Relaxed structures: SnSi3O8

Biaxial strain was applied to SnSi3O8 in the (001) plane. Positive strain is tensile. Indices refer to the conventional cell of the ordered crystal (P2/m). The atoms and the rest of the lattice relaxed, so that the only stress is the imposed one.

SnSi3O8 (P2/m), -1.6% biaxial strain in the (001) plane, relaxed in PBEsol (VASP):
{"group": "P2/m", "cell": {"a": 4.241, "b": 2.771, "c": 8.917, "beta": 90.13}, "sites": [["O", "2m", 0.261, 0, 0.3885], ["O", "2m", 0.3027, 0, 0.9116], ["O", "2n", 0.1955, 0.5, 0.6821], ["O", "2n", 0.2011, 0.5, 0.1443], ["Si", "1e", 0.5, 0.5, 0], ["Si", "2m", 0.0035, 0, 0.7685], ["Sn", "1h", 0.5, 0.5, 0.5]]}

SnSi3O8 (P2/m), -0.8% biaxial strain in the (001) plane, relaxed in PBEsol (VASP):
{"group": "P2/m", "cell": {"a": 4.275, "b": 2.794, "c": 8.846, "beta": 90.22}, "sites": [["O", "2m", 0.2659, 0, 0.387], ["O", "2m", 0.3055, 0, 0.91], ["O", "2n", 0.1901, 0.5, 0.6803], ["O", "2n", 0.1987, 0.5, 0.1427], ["Si", "1e", 0.5, 0.5, 0], ["Si", "2m", 0.0028, 0, 0.7684], ["Sn", "1h", 0.5, 0.5, 0.5]]}

SnSi3O8 (P2/m), +0.8% biaxial strain in the (001) plane, relaxed in PBEsol (VASP):
{"group": "P2/m", "cell": {"a": 4.344, "b": 2.839, "c": 8.705, "beta": 90.39}, "sites": [["O", "2m", 0.2749, 0, 0.3843], ["O", "2m", 0.3101, 0, 0.9069], ["O", "2n", 0.1802, 0.5, 0.6766], ["O", "2n", 0.1951, 0.5, 0.14], ["Si", "1e", 0.5, 0.5, 0], ["Si", "2m", 0.0014, 0, 0.7681], ["Sn", "1h", 0.5, 0.5, 0.5]]}

SnSi3O8 (P2/m), +1.6% biaxial strain in the (001) plane, relaxed in PBEsol (VASP):
{"group": "P2/m", "cell": {"a": 4.379, "b": 2.862, "c": 8.637, "beta": 90.47}, "sites": [["O", "2m", 0.2783, 0, 0.3833], ["O", "2m", 0.3118, 0, 0.9057], ["O", "2n", 0.176, 0.5, 0.675], ["O", "2n", 0.194, 0.5, 0.139], ["Si", "1e", 0.5, 0.5, 0], ["Si", "2m", 0.0008, 0, 0.7679], ["Sn", "1h", 0.5, 0.5, 0.5]]}

SnSi3O8 (P2/m), +1.6% biaxial strain in the (001) plane, other dimensions held, relaxed in PBEsol (VASP):
{"group": "P2/m", "cell": {"a": 4.379, "b": 2.862, "c": 8.775, "beta": 90.31}, "sites": [["O", "2m", 0.2765, 0, 0.3846], ["O", "2m", 0.3101, 0, 0.9072], ["O", "2n", 0.1783, 0.5, 0.6769], ["O", "2n", 0.1954, 0.5, 0.1403], ["Si", "1e", 0.5, 0.5, 0], ["Si", "2m", 0.0009, 0, 0.7681], ["Sn", "1h", 0.5, 0.5, 0.5]]}
